Relaxed structures: Si2CGe

Biaxial strain was applied to Si2CGe in the (11-20) plane. Positive strain is tensile. Indices refer to the conventional cell of the ordered crystal (P3m1). The atoms and the rest of the lattice relaxed, so that the only stress is the imposed one.

Si2CGe (P3m1), -0.8% biaxial strain in the (11-20) plane, relaxed in PBE (VASP):
{"group": "Cm", "cell": {"a": 5.979, "b": 3.502, "c": 11.711, "beta": 90.0}, "sites": [["C", "2a", 0.333, 0, 0.4773], ["C", "2a", 0.4986, 0.5, 0.2698], ["Ge", "2a", 0.1698, 0.5, 0.7251], ["Ge", "2a", 0.3346, 0, 0.0155], ["Si", "2a", "1/6", 0.5, 0.5218], ["Si", "2a", 0.3319, 0, 0.3158], ["Si", "2a", 0.3337, 0, 0.8154], ["Si", "2a", 0.4984, 0.5, 0.1073]]}

Si2CGe (P3m1), +0.8% biaxial strain in the (11-20) plane, relaxed in PBE (VASP):
{"group": "Cm", "cell": {"a": 6.075, "b": 3.458, "c": 11.9, "beta": 90.0}, "sites": [["C", "2a", 0.1666, 0.5, 0.5236], ["C", "2a", 0.4992, 0.5, 0.7309], ["Ge", "2a", 0.1683, 0.5, 0.9842], ["Ge", "2a", 0.3356, 0, 0.275], ["Si", "2a", 0.1655, 0.5, 0.684], ["Si", "2a", 0.1662, 0.5, 0.1841], ["Si", "2a", 0.3332, 0, 0.4781], ["Si", "2a", 0.4987, 0.5, 0.8922]]}

Si2CGe (P3m1), +1.6% biaxial strain in the (11-20) plane, relaxed in PBE (VASP):
{"group": "Cm", "cell": {"a": 6.123, "b": 3.437, "c": 11.995, "beta": 90.0}, "sites": [["C", "2a", 0.1667, 0.5, 0.5241], ["C", "2a", 0.4988, 0.5, 0.7311], ["Ge", "2a", 0.1697, 0.5, 0.984], ["Ge", "2a", 0.3377, 0, 0.2752], ["Si", "2a", 0.1644, 0.5, 0.6838], ["Si", "2a", 0.1656, 0.5, 0.1839], ["Si", "2a", 0.3329, 0, 0.4782], ["Si", "2a", 0.4975, 0.5, 0.8917]]}

Si2CGe (P3m1), +1.6% biaxial strain in the (11-20) plane, other dimensions held, relaxed in PBE (VASP):
{"group": "Cm", "cell": {"a": 6.123, "b": 3.48, "c": 11.995, "beta": 90.0}, "sites": [["C", "2a", 0.1667, 0.5, 0.5241], ["C", "2a", 0.4993, 0.5, 0.7315], ["Ge", "2a", 0.1684, 0.5, 0.9838], ["Ge", "2a", 0.3358, 0, 0.2742], ["Si", "2a", 0.1653, 0.5, 0.6839], ["Si", "2a", 0.1662, 0.5, 0.1843], ["Si", "2a", 0.3331, 0, 0.4778], ["Si", "2a", 0.4986, 0.5, 0.8925]]}
